Orthorhombic La3Pd2Pt2Ga4 from first principles

This crystal was modelled from La3Pd4Si4 (Immm) by replacing Si by Ga, then replacing 50% of the Pd by Pt in an ordered pattern.

Method
We optimised the atoms and lattice with plane-wave PBEsol in our DFT code, keeping the symmetry. We then ran mBEEF (VASP) on the result. For comparison we relaxed it with the hybrid HSE06 (our DFT code) and the machine-learned potential PET-MAD-S 1.6.

Computing times, on virtual CPUs of a shared AMD EPYC server
Method | k-points | One run
PBEsol (our DFT code) | 8×8×8 | 2.3 min on 1 CPU
mBEEF (VASP) | 8×8×8 | not given
r2SCAN (our DFT code) | 8×8×8 | 1.9 min on 2 CPUs
HSE06 (our DFT code) | 8×8×8 | 2.6 min on 16 CPUs
PET-MAD-S 1.6 | n/a | under 1 s on 1 CPU
One run is the wall time to compute the 11-atom cell from scratch, at fixed geometry with those k-points, plus any analysis of its bands, orbitals and charges, which differs between methods.

HSE06 tends to make a metal's bands too wide and its moments too large, so a GGA is often nearer to measurement. mBEEF is a meta-GGA that was fitted to molecules, solids and adsorption together. The density of states is a broadened average over interpolated bands, and can be 20% or more from the value at the Fermi level itself.

Structure
data_La3Pd2Pt2Ga4
_symmetry_space_group_name_H-M 'Immm'
_symmetry_Int_Tables_number 71
_cell_length_a 3.995
_cell_length_b 4.415
_cell_length_c 25.783
_cell_angle_alpha 90
_cell_angle_beta 90
_cell_angle_gamma 90
loop_
_atom_site_label
_atom_site_fract_x
_atom_site_fract_y
_atom_site_fract_z
Ga1 0 0 0.4509
Ga2 0.5 0 0.1961
Pd1 0 0 0.2532
Pt1 0.5 0 0.0978
La1 0 0 0
La2 0 0.5 0.1447

Stability
At 0 K, PBEsol finds no imaginary vibration at the zone centre. Its PBEsol energy of mixing from La3Pd4Ga4 and La3Pt4Ga4 in the Immm structure is −25 meV/atom.

Properties
Property | PBEsol | HSE06 | PET-MAD-S 1.6 | mBEEF
Formation energy (eV/atom) | −0.903 | −1.048 | −1.003 | n/a
Volume per atom (Å³) | 20.67 | 21.38 | 21.46 | n/a
Bulk modulus (GPa) | 100 | n/a | 83 | n/a
Density of states within 0.4 eV of E_F (states/eV per atom) | 0.71 | 0.56 | n/a | 0.65
Shear modulus (GPa) | 26 | n/a | 16 | n/a
Debye temperature from elasticity (K) | 203 | n/a | 159 | n/a

It has no band gap in PBEsol, and the states at the Fermi level are mainly Ga p and La d. It has none in HSE06 either.